Relaxed structures: Cu2Al2SeSTe2

A uniaxial stress strained Cu2Al2SeSTe2 along [010]. Positive strain is tensile. Indices refer to the conventional cell of the ordered crystal (C2). The atoms and the rest of the lattice relaxed, so that the only stress is the imposed one.

Cu2Al2SeSTe2 (C2), relaxed in optB88-vdW (CP2K):
{"group": "C2", "cell": {"a": 12.793, "b": 5.849, "c": 5.821, "beta": 116.6}, "sites": [["Al", "4c", 0.1142, 0.7403, 0.3698], ["Cu", "4c", 0.1065, 0.263, 0.8365], ["S", "2b", 0, 0.5155, 0.5], ["Se", "2a", 0, 0.9894, 0], ["Te", "4c", 0.2497, 0.4943, 0.2401]]}

Cu2Al2SeSTe2 (C2), -1.5% uniaxial strain along [010], relaxed in r2SCAN (our DFT code):
{"group": "C2", "cell": {"a": 12.759, "b": 5.676, "c": 5.785, "beta": 116.63}, "sites": [["Al", "4c", 0.113, 0.7402, 0.8692], ["Cu", "4c", 0.1078, 0.2626, 0.3412], ["S", "2a", 0, 0.5097, 0], ["Se", "2b", 0, 0.993, 0.5], ["Te", "4c", 0.2499, 0.4958, 0.7394]]}

Cu2Al2SeSTe2 (C2), -1.5% uniaxial strain along [010], relaxed in PBEsol (our DFT code):
{"group": "C2", "cell": {"a": 12.716, "b": 5.61, "c": 5.751, "beta": 116.53}, "sites": [["Al", "4c", 0.1132, 0.7399, 0.8694], ["Cu", "4c", 0.1068, 0.2626, 0.3407], ["S", "2a", 0, 0.504, 0], ["Se", "2b", 0, 0.9992, 0.5], ["Te", "4c", 0.2499, 0.9958, 0.2651]]}

Cu2Al2SeSTe2 (C2), -1.5% uniaxial strain along [010], relaxed in optB88-vdW (CP2K):
{"group": "C2", "cell": {"a": 12.867, "b": 5.762, "c": 5.85, "beta": 116.58}, "sites": [["Al", "4c", 0.1141, 0.7402, 0.8699], ["Cu", "4c", 0.1065, 0.263, 0.3375], ["S", "2a", 0, 0.5145, 0], ["Se", "2b", 0, 0.9903, 0.5], ["Te", "4c", 0.2498, 0.4944, 0.7405]]}

Cu2Al2SeSTe2 (C2), +1.5% uniaxial strain along [010], relaxed in r2SCAN (our DFT code):
{"group": "C2", "cell": {"a": 12.617, "b": 5.849, "c": 5.729, "beta": 116.68}, "sites": [["Al", "4c", 0.1132, 0.7403, 0.3693], ["Cu", "4c", 0.1077, 0.2627, 0.8402], ["S", "2b", 0, 0.5116, 0.5], ["Se", "2a", 0, 0.9905, 0], ["Te", "4c", 0.2499, 0.9959, 0.7611]]}

Cu2Al2SeSTe2 (C2), +1.5% uniaxial strain along [010], relaxed in PBEsol (our DFT code):
{"group": "C2", "cell": {"a": 12.57, "b": 5.781, "c": 5.691, "beta": 116.57}, "sites": [["Al", "4c", 0.1134, 0.7401, 0.3694], ["Cu", "4c", 0.1065, 0.2625, 0.8397], ["S", "2b", 0, 0.5055, 0.5], ["Se", "2a", 0, 0.9973, 0], ["Te", "4c", 0.2498, 0.9959, 0.7656]]}

Cu2Al2SeSTe2 (C2), +1.5% uniaxial strain along [010], relaxed in optB88-vdW (CP2K):
{"group": "C2", "cell": {"a": 12.72, "b": 5.938, "c": 5.793, "beta": 116.64}, "sites": [["Al", "4c", 0.1145, 0.7404, 0.3698], ["Cu", "4c", 0.1063, 0.2631, 0.8353], ["S", "2b", 0, 0.5167, 0.5], ["Se", "2a", 0, 0.988, 0], ["Te", "4c", 0.2497, 0.4942, 0.2396]]}

Cu2Al2SeSTe2 (C2), +3% uniaxial strain along [010], relaxed in r2SCAN (our DFT code):
{"group": "C2", "cell": {"a": 12.548, "b": 5.935, "c": 5.704, "beta": 116.72}, "sites": [["Al", "4c", 0.1134, 0.7404, 0.3694], ["Cu", "4c", 0.1076, 0.2628, 0.8394], ["S", "2b", 0, 0.5128, 0.5], ["Se", "2a", 0, 0.989, 0], ["Te", "4c", 0.2499, 0.9959, 0.7613]]}

Cu2Al2SeSTe2 (C2), +3% uniaxial strain along [010], relaxed in PBEsol (our DFT code):
{"group": "C2", "cell": {"a": 12.5, "b": 5.866, "c": 5.663, "beta": 116.59}, "sites": [["Al", "4c", 0.1136, 0.7402, 0.3695], ["Cu", "4c", 0.1064, 0.2625, 0.839], ["S", "2b", 0, 0.5065, 0.5], ["Se", "2a", 0, 0.9963, 0], ["Te", "4c", 0.2497, 0.996, 0.766]]}

Cu2Al2SeSTe2 (C2), +3% uniaxial strain along [010], relaxed in optB88-vdW (CP2K):
{"group": "C2", "cell": {"a": 12.648, "b": 6.026, "c": 5.766, "beta": 116.69}, "sites": [["Al", "4c", 0.1148, 0.7406, 0.3698], ["Cu", "4c", 0.1058, 0.263, 0.8329], ["S", "2b", 0, 0.5184, 0.5], ["Se", "2a", 0, 0.9867, 0], ["Te", "4c", 0.2496, 0.4939, 0.2389]]}

Cu2Al2SeSTe2 (C2), +3% uniaxial strain along [010], other dimensions held, relaxed in r2SCAN (our DFT code):
{"group": "C2", "cell": {"a": 12.687, "b": 5.935, "c": 5.757, "beta": 116.65}, "sites": [["Al", "4c", 0.1132, 0.7401, 0.3692], ["Cu", "4c", 0.1088, 0.2637, 0.8401], ["S", "2b", 0, 0.5128, 0.5], ["Se", "2a", 0, 0.988, 0], ["Te", "4c", 0.2498, 0.9958, 0.7599]]}

Cu2Al2SeSTe2 (C2), +3% uniaxial strain along [010], other dimensions held, relaxed in PBEsol (our DFT code):
{"group": "C2", "cell": {"a": 12.642, "b": 5.866, "c": 5.72, "beta": 116.55}, "sites": [["Al", "4c", 0.1134, 0.7399, 0.3695], ["Cu", "4c", 0.1073, 0.2632, 0.8401], ["S", "2b", 0, 0.506, 0.5], ["Se", "2a", 0, 0.9956, 0], ["Te", "4c", 0.2497, 0.9961, 0.7648]]}

Cu2Al2SeSTe2 (C2), +3% uniaxial strain along [010], other dimensions held, relaxed in optB88-vdW (CP2K):
{"group": "C2", "cell": {"a": 12.792, "b": 6.026, "c": 5.819, "beta": 116.6}, "sites": [["Al", "4c", 0.1143, 0.7398, 0.3697], ["Cu", "4c", 0.1076, 0.2645, 0.8364], ["S", "2b", 0, 0.5169, 0.5], ["Se", "2a", 0, 0.9855, 0], ["Te", "4c", 0.2499, 0.9945, 0.759]]}
